Relaxed structures: SrRuO3

In SrRuO3, every Sr atom was replaced by Ca or Ba. Each began in the structure of SrRuO3, and the atoms and the lattice relaxed within its symmetry.

CaRuO3 (Pm-3m), spin-polarized, not the ground state, unstable to distortion according to a learned potential, relaxed in PBE (Quantum ESPRESSO):
{"group": "Pm-3m", "cell": {"a": 3.922}, "sites": [["Ca", "1b", 0.5, 0.5, 0.5], ["O", "3d", 0, 0, 0.5], ["Ru", "1a", 0, 0, 0]]}

BaRuO3 (Pm-3m), spin-polarized, relaxed in PBE (Quantum ESPRESSO):
{"group": "Pm-3m", "cell": {"a": 4.053}, "sites": [["Ba", "1b", 0.5, 0.5, 0.5], ["O", "3d", 0, 0, 0.5], ["Ru", "1a", 0, 0, 0]]}

BaRuO3 (Pm-3m), held on the lattice of SrRuO3, spin-polarized, relaxed in PBE (Quantum ESPRESSO):
{"group": "Pm-3m", "cell": {"a": 3.972}, "sites": [["Ba", "1b", 0.5, 0.5, 0.5], ["O", "3d", 0, 0, 0.5], ["Ru", "1a", 0, 0, 0]]}

BaRuO3 (Pm-3m), held on the lattice of SrRuO3, spin-polarized, relaxed in PBEsol (VASP):
{"group": "Pm-3m", "cell": {"a": 3.913}, "sites": [["Ba", "1b", 0.5, 0.5, 0.5], ["O", "3d", 0, 0, 0.5], ["Ru", "1a", 0, 0, 0]]}

BaRuO3 (Pm-3m), held on the lattice of SrRuO3, spin-polarized, relaxed in r2SCAN (VASP) (doubtful):
{"group": "Pm-3m", "cell": {"a": 3.952}, "sites": [["Ba", "1b", 0.5, 0.5, 0.5], ["O", "3d", 0, 0, 0.5], ["Ru", "1a", 0, 0, 0]]}
